Relaxed structures: In3Ga3P4As2

In In3Ga3P4As2, every Ga atom was replaced by B, Al or Sb. Each began in the structure of In3Ga3P4As2, and the atoms and the lattice relaxed within its symmetry.

In3Ga3P4As2 (Cm), relaxed in PBE (VASP):
{"group": "Cm", "cell": {"a": 13.648, "b": 4.112, "c": 11.633, "beta": 115.26}, "sites": [["As", "2a", 0.1717, 0, 0.4538], ["As", "2a", 0.34, 0.5, 0.7933], ["Ga", "2a", 0.0047, 0, 0.006], ["Ga", "2a", 0.1664, 0.5, 0.3258], ["Ga", "2a", 0.336, 0, 0.6663], ["In", "2a", 0.1627, 0.5, 0.8352], ["In", "2a", 0.3357, 0, 0.1665], ["In", "2a", 0.4964, 0.5, 0.4996], ["P", "2a", 0.0068, 0.5, 0.1233], ["P", "2a", 0.1603, 0, 0.9628], ["P", "2a", 0.3265, 0.5, 0.2907], ["P", "2a", 0.4928, 0, 0.6266]]}

In3Al3P4As2 (Cm), held on the lattice of In3Ga3P4As2, relaxed in PBE (VASP):
{"group": "Cm", "cell": {"a": 13.646, "b": 4.115, "c": 11.624, "beta": 115.25}, "sites": [["Al", "2a", 0.0043, 0, 0.0061], ["Al", "2a", 0.1661, 0.5, 0.3259], ["Al", "2a", 0.3356, 0, 0.6664], ["As", "2a", 0.1725, 0, 0.4536], ["As", "2a", 0.3409, 0.5, 0.7933], ["In", "2a", 0.1631, 0.5, 0.8351], ["In", "2a", 0.3357, 0, 0.1664], ["In", "2a", 0.4968, 0.5, 0.4997], ["P", "2a", 0.0074, 0.5, 0.1229], ["P", "2a", 0.1596, 0, 0.9629], ["P", "2a", 0.3259, 0.5, 0.2909], ["P", "2a", 0.4921, 0, 0.6267]]}
